Relaxed structures: BaFe2S3

Films of BaFe2S3 with (110) faces were cut to different thicknesses. Each has the bulk's composition, and bare surfaces. The in-plane lattice was held at the bulk's, and all atoms relaxed.

BaFe2S3 (Cmcm), relaxed in PBE (doubtful):
{"group": "Cmcm", "cell": {"a": 8.725, "b": 10.682, "c": 5.156}, "sites": [["Ba", "4c", 0, 0.3196, 0.25], ["Fe", "8e", 0.1452, 0, 0], ["S", "4c", 0, 0.111, 0.75], ["S", "8g", 0.2092, 0.3899, 0.75]]}

The (110) surface of BaFe2S3 (Cmcm), 6.8 Å film, relaxed in PBE (doubtful):
12
Lattice="5.1562 0 0 0 6.896 0 0 0 18.4176" pbc="T T F"
S 3.867 4.898 6.488
Ba 3.867 1.299 7.4
S 1.289 3.007 7.88
Fe 0.001 4.734 8.197
Fe 2.577 4.734 8.197
S 1.289 6.447 8.482
S 3.867 4.59 9.936
Fe 2.579 6.304 10.22
Fe 5.155 6.304 10.22
S 3.867 1.134 10.538
Ba 1.289 2.843 11.018
S 1.289 6.139 11.929

The (110) surface of BaFe2S3 (Cmcm), 13.5 Å film, relaxed in PBE (doubtful):
24
Lattice="5.1562 0 0 0 6.896 0 0 0 25.1749" pbc="T T F"
S 3.867 4.958 6.464
Ba 3.867 1.33 7.428
S 1.289 3.022 7.932
Fe 2.583 4.744 8.166
Fe 5.151 4.744 8.166
S 1.289 6.453 8.461
S 3.867 4.584 9.902
Fe 2.583 6.298 10.192
Fe 5.151 6.298 10.192
S 3.867 1.119 10.531
Ba 1.289 2.9 11.368
S 1.289 6.14 11.912
S 3.867 3.521 13.263
Ba 3.867 6.761 13.807
S 1.289 1.646 14.644
Fe 0.005 3.362 14.983
Fe 2.573 3.362 14.983
S 1.289 5.077 15.273
S 3.867 3.207 16.714
Fe 0.005 4.917 17.009
Fe 2.573 4.917 17.009
S 3.867 6.638 17.243
Ba 1.289 1.435 17.747
S 1.289 4.702 18.711

The (110) surface of BaFe2S3 (Cmcm), 20.3 Å film, relaxed in PBE (doubtful):
36
Lattice="5.1562 0 0 0 6.896 0 0 0 31.9322" pbc="T T F"
S 3.867 4.968 6.476
Ba 3.867 1.352 7.437
S 1.289 3.044 7.943
Fe 2.583 4.764 8.179
Fe 5.151 4.764 8.179
S 1.289 6.475 8.464
S 3.867 4.609 9.916
Fe 2.583 6.325 10.195
Fe 5.151 6.325 10.195
S 3.867 1.146 10.536
Ba 1.289 2.923 11.371
S 1.289 6.196 11.921
S 3.867 3.508 13.254
Ba 3.867 6.793 13.81
S 1.289 1.639 14.723
Fe 0.001 3.351 14.974
Fe 2.577 3.351 14.974
S 1.289 5.069 15.229
S 3.867 3.214 16.703
Fe 2.579 4.932 16.958
Fe 5.155 4.932 16.958
S 3.867 6.644 17.209
Ba 1.289 1.49 18.122
S 1.289 4.775 18.678
S 3.867 2.087 20.011
Ba 3.867 5.36 20.561
S 1.289 0.241 21.396
Fe 0.005 1.958 21.737
Fe 2.573 1.958 21.737
S 1.289 3.674 22.016
S 3.867 1.808 23.468
Fe 0.005 3.52 23.753
Fe 2.573 3.52 23.753
S 3.867 5.24 23.989
Ba 1.289 0.035 24.495
S 1.289 3.316 25.456
